Relaxed structures: NbWSSe3

Sheets with different numbers of (001) layers were taken from layered NbWSSe3, stacked as in the bulk. Indices refer to the conventional cell of the ordered crystal (Pmn21). Each sheet stands free in vacuum, and its atoms and in-plane lattice relaxed.

A sheet of NbWSSe3 (Pmn21), 1 layer, relaxed in r2SCAN+D3(BJ):
6
Lattice="3.3624 0 0 0 5.8171 0 0 0 16.4266" pbc="T T F"
Se 0 3.39 6.529
Se 1.681 0.437 6.643
Nb 1.681 2.476 8.265
W 0 5.235 8.266
S 0 3.391 9.784
Se 1.681 0.434 9.9

A sheet of NbWSSe3 (Pmn21), 1 layer, relaxed in rVV10:
6
Lattice="3.4053 0 0 0 5.8907 0 0 0 16.4266" pbc="T T F"
Se 0 3.43 6.497
Se 1.703 0.445 6.612
Nb 1.703 2.506 8.267
W 0 5.302 8.269
S 0 3.431 9.805
Se 1.703 0.442 9.936

A sheet of NbWSSe3 (Pmn21), 2 layers, relaxed in r2SCAN+D3(BJ):
12
Lattice="3.358 0 0 0 5.8092 0 0 0 22.8609" pbc="T T F"
Se 0 3.387 6.563
Se 1.679 0.44 6.675
Nb 1.679 2.476 8.302
W 0 5.229 8.302
S 0 3.391 9.825
Se 1.679 0.437 9.928
Se 1.679 2.425 12.931
Se 0 5.366 13.042
W 1.679 0.58 14.66
Nb 0 3.332 14.665
S 1.679 2.418 16.19
Se 0 5.375 16.298

A sheet of NbWSSe3 (Pmn21), 2 layers, relaxed in rVV10:
12
Lattice="3.4036 0 0 0 5.8876 0 0 0 22.8609" pbc="T T F"
Se 0 3.432 6.499
Se 1.702 0.45 6.614
Nb 1.702 2.51 8.272
W 0 5.301 8.273
S 0 3.435 9.817
Se 1.702 0.446 9.933
Se 1.702 2.46 12.929
Se 0 5.435 13.042
W 1.702 0.587 14.693
Nb 0 3.376 14.699
S 1.702 2.451 16.242
Se 0 5.444 16.365

A sheet of NbWSSe3 (Pmn21), 3 layers, relaxed in r2SCAN+D3(BJ):
18
Lattice="3.3565 0 0 0 5.8069 0 0 0 29.2951" pbc="T T F"
Se 0 3.383 6.597
Se 1.678 0.438 6.71
Nb 1.678 2.473 8.338
W 0 5.224 8.338
S 0 3.387 9.862
Se 1.678 0.435 9.963
Se 1.678 2.425 12.967
Se 0 5.363 13.076
W 1.678 0.58 14.696
Nb 0 3.332 14.703
S 1.678 2.415 16.227
Se 0 5.373 16.326
Se 0 3.382 19.328
Se 1.678 0.442 19.44
Nb 1.678 2.476 21.062
W 0 5.226 21.058
S 0 3.389 22.589
Se 1.678 0.434 22.697

A sheet of NbWSSe3 (Pmn21), 3 layers, relaxed in rVV10:
18
Lattice="3.4028 0 0 0 5.8872 0 0 0 29.2951" pbc="T T F"
Se 0 3.425 6.507
Se 1.701 0.443 6.622
Nb 1.701 2.504 8.281
W 0 5.293 8.282
S 0 3.429 9.827
Se 1.701 0.441 9.941
Se 1.701 2.462 12.933
Se 0 5.436 13.044
W 1.701 0.59 14.698
Nb 0 3.379 14.705
S 1.701 2.451 16.251
Se 0 5.445 16.362
Se 0 3.428 19.353
Se 1.701 0.453 19.467
Nb 1.701 2.512 21.123
W 0 5.3 21.118
S 0 3.436 22.669
Se 1.701 0.444 22.79

A sheet of NbWSSe3 (Pmn21), 4 layers, relaxed in r2SCAN+D3(BJ):
24
Lattice="3.3553 0 0 0 5.8053 0 0 0 35.7294" pbc="T T F"
Se 0 3.382 6.619
Se 1.678 0.437 6.733
Nb 1.678 2.471 8.36
W 0 5.221 8.361
S 0 3.385 9.885
Se 1.678 0.434 9.986
Se 1.678 2.425 12.997
Se 0 5.363 13.107
W 1.678 0.582 14.727
Nb 0 3.331 14.734
S 1.678 2.416 16.26
Se 0 5.371 16.356
Se 0 3.383 19.369
Se 1.678 0.445 19.479
Nb 1.678 2.477 21.105
W 0 5.227 21.099
S 0 3.393 22.631
Se 1.678 0.436 22.728
Se 1.678 2.424 25.739
Se 0 5.363 25.852
W 1.678 0.581 27.47
Nb 0 3.33 27.474
S 1.678 2.417 29.001
Se 0 5.371 29.109

A sheet of NbWSSe3 (Pmn21), 4 layers, relaxed in rVV10:
24
Lattice="3.4025 0 0 0 5.8871 0 0 0 35.7294" pbc="T T F"
Se 0 3.424 6.512
Se 1.701 0.442 6.628
Nb 1.701 2.502 8.287
W 0 5.292 8.288
S 0 3.427 9.833
Se 1.701 0.44 9.946
Se 1.701 2.469 12.94
Se 0 5.442 13.052
W 1.701 0.597 14.706
Nb 0 3.385 14.713
S 1.701 2.458 16.26
Se 0 5.451 16.369
Se 0 3.423 19.359
Se 1.701 0.449 19.472
Nb 1.701 2.506 21.131
W 0 5.295 21.125
S 0 3.433 22.679
Se 1.701 0.44 22.789
Se 1.701 2.462 25.782
Se 0 5.437 25.896
W 1.701 0.591 27.547
Nb 0 3.379 27.552
S 1.701 2.455 29.097
Se 0 5.446 29.219
